Computed properties of Sn4SSe2Te (Cm)

This crystal was built from Pb4SSe2Te (Cm; itself made from PbS by substitution) by replacing Pb by Sn.

PBEsol: plane-wave DFT (VASP), gave the structure
HSE06@PBE: hybrid DFT (GPAW), at the PBEsol geometry
PET-OMat-S: machine-learned potential, relaxed for itself

Computing times, on virtual CPUs of a shared server
Method | k-points | One run
PBEsol (VASP) | 10×10×5 | not given
r2SCAN+rVV10 (VASP) | 10×10×5 | not given
HSE06@PBE (GPAW) | 5×5×3 | 10 min on 8 CPUs
PET-OMat-S | n/a | under 1 s on 1 CPU
One run is the wall time to compute the 8-atom cell from scratch, at fixed geometry with those k-points, plus any analysis of its bands, orbitals and charges, which differs between methods.

The HSE06@PBE k-mesh misses a band edge, which was reached by a step of 0.24 eV along the PBEsol bands. Spin-orbit coupling is left out of the properties listed below, though the crystal holds Te. The formation energy's elemental references include the S8 molecule.

The crystal is monoclinic (Cm). Its primitive cell in extended XYZ format, in Å:
8
Lattice="2.118 1.1875 6.9246 -2.118 1.1875 6.9246 0 -7.2897 0.0194" pbc="T T T"
S 0 -2.516 12.265
Se 0 -2.461 1.692
Se 0 -0.035 5.1
Te 0 -4.899 8.742
Sn 0 -4.908 13.729
Sn 0 -0.156 10.394
Sn 0 -2.418 6.855
Sn 0 -4.724 3.632

At 0 K, PET-OMat-S finds no imaginary vibration in a supercell of 64 atoms.

Property | Method and value
Band gap (eV) | HSE06@PBE gives 0.14
Formation energy (eV/atom) | PBEsol gives −0.396, PET-OMat-S gives −0.388
Volume per atom (Å³) | PBEsol gives 26.74, PET-OMat-S gives 28.64
Bulk modulus (GPa) | PET-OMat-S gives 29